Relaxed structures: PtSnS

The amount of I in PtSnS was varied, by putting it in place of one S atom in cells of 24 and 12 atoms. In each cell the atoms and the lattice relaxed.

I substituting for S in PtSnS (P213), 12.5% I, relaxed in PBEsol (VASP):
{"group": "R3", "cell": {"a": 8.806, "c": 21.105}, "sites": [["I", "3a", 0, 0, 0.3084], ["Pt", "3a", 0, 0, 0.0071], ["Pt", "3a", 0, 0, 0.5059], ["Pt", "9b", 0.0095, 0.4904, 0.4983], ["Pt", "9b", 0.1571, 0.3398, 0.3321], ["S", "3a", 0, 0, 0.815], ["S", "9b", 0.0074, 0.2513, 0.563], ["S", "9b", 0.0106, 0.2562, 0.0633], ["Sn", "3a", 0, 0, 0.1713], ["Sn", "3a", 0, 0, 0.695], ["Sn", "9b", 0.0816, 0.669, 0.1052], ["Sn", "9b", 0.0902, 0.6776, 0.6038]]}

I substituting for S in PtSnS (P213), 25% I, relaxed in PBEsol (VASP):
{"group": "R3", "cell": {"a": 8.973, "c": 10.525}, "sites": [["I", "3a", 0, 0, 0.3743], ["Pt", "3a", 0, 0, 0.9868], ["Pt", "9b", 0.1554, 0.818, 0.3345], ["S", "9b", 0.0101, 0.7557, 0.8735], ["Sn", "3a", 0, 0, 0.6505], ["Sn", "9b", 0.0858, 0.4112, 0.7882]]}
